Relaxed structures: AgSn2Sb

The Ag and Sb atoms of AgSn2Sb were arranged in different patterns on the sites that they share. All patterns used one cell of 16 atoms with 8 of these sites, and the atoms and the lattice relaxed.

AgSn2Sb (R-3m), relaxed in r2SCAN (VASP):
{"group": "R-3m", "cell": {"a": 4.247, "c": 20.113}, "sites": [["Ag", "3a", 0, 0, 0], ["Sb", "3b", 0, 0, 0.5], ["Sn", "6c", 0, 0, 0.2573]]}

AgSn2Sb (P2/m), P2/m order with 67% unlike pairs, relaxed in r2SCAN (VASP):
{"group": "P2/m", "cell": {"a": 7.325, "b": 4.204, "c": 7.332, "beta": 109.99}, "sites": [["Ag", "1a", 0, 0, 0], ["Ag", "1g", 0.5, 0, 0.5], ["Sb", "1e", 0.5, 0.5, 0], ["Sb", "1f", 0, 0.5, 0.5], ["Sn", "2m", 0.2498, 0, 0.7502], ["Sn", "2n", 0.25, 0.5, 0.2501]]}

AgSn2Sb (P2/m), P2/m order with 67% unlike pairs, relaxed in PBEsol (VASP):
{"group": "P2/m", "cell": {"a": 7.24, "b": 4.166, "c": 7.253, "beta": 109.79}, "sites": [["Ag", "1a", 0, 0, 0], ["Ag", "1g", 0.5, 0, 0.5], ["Sb", "1e", 0.5, 0.5, 0], ["Sb", "1f", 0, 0.5, 0.5], ["Sn", "2m", 0.25, 0, 0.75], ["Sn", "2n", 0.25, 0.5, 0.25]]}

AgSn2Sb (Imma), unstable to distortion according to a learned potential, relaxed in PBEsol (VASP):
{"group": "Imma", "cell": {"a": 8.437, "b": 11.749, "c": 8.244}, "sites": [["Ag", "4a", 0, 0, 0], ["Ag", "4d", 0.25, 0.25, 0.75], ["Sb", "4b", 0, 0, 0.5], ["Sb", "4c", 0.25, 0.25, 0.25], ["Sn", "4e", 0, 0.25, 0.519], ["Sn", "4e", 0, 0.25, 0.9803], ["Sn", "8g", 0.25, 0.0097, 0.75]]}

AgSn2Sb (R-3m), P2/m order with 50% unlike pairs, relaxed in r2SCAN (VASP):
{"group": "R-3m", "cell": {"a": 4.245, "c": 20.126}, "sites": [["Ag", "3a", 0, 0, 0], ["Sb", "3b", 0, 0, 0.5], ["Sn", "6c", 0, 0, 0.2573]]}

AgSn2Sb (R-3m), P2/m order with 50% unlike pairs, relaxed in PBEsol (VASP):
{"group": "R-3m", "cell": {"a": 4.222, "c": 19.69}, "sites": [["Ag", "3a", 0, 0, 0], ["Sb", "3b", 0, 0, 0.5], ["Sn", "6c", 0, 0, 0.2591]]}
